Relaxed structures: TiGeSi

Shear strain was applied to TiGeSi between [100] and [001]. The strain is the decrease of the right angle between them, in hundredths of a radian. Indices refer to the conventional cell of the ordered crystal (Fdd2). Only the atoms relaxed in the strained cells.

TiGeSi (Fdd2), +1.2% shear strain between [100] and [001], relaxed in LDA (GPAW):
{"group": "Cc", "cell": {"a": 4.845, "b": 8.548, "c": 4.78, "beta": 119.76}, "sites": [["Ge", "4a", 0.4587, 0.1249, 0.1673], ["Si", "4a", 0.2928, 0.375, 0.3352], ["Ti", "4a", 0.1235, 0.1245, 0.4976]]}

TiGeSi (Fdd2), +2.4% shear strain between [100] and [001], relaxed in LDA (GPAW):
{"group": "Cc", "cell": {"a": 4.846, "b": 8.548, "c": 4.755, "beta": 119.24}, "sites": [["Ge", "4a", 0.4588, 0.1249, 0.1674], ["Si", "4a", 0.2929, 0.375, 0.3351], ["Ti", "4a", 0.1233, 0.124, 0.4975]]}

TiGeSi (Fdd2), +3.6% shear strain between [100] and [001], relaxed in LDA (GPAW):
{"group": "Cc", "cell": {"a": 4.846, "b": 8.548, "c": 4.73, "beta": 118.73}, "sites": [["Ge", "4a", 0.4589, 0.1248, 0.1675], ["Si", "4a", 0.293, 0.3751, 0.335], ["Ti", "4a", 0.123, 0.1235, 0.4975]]}
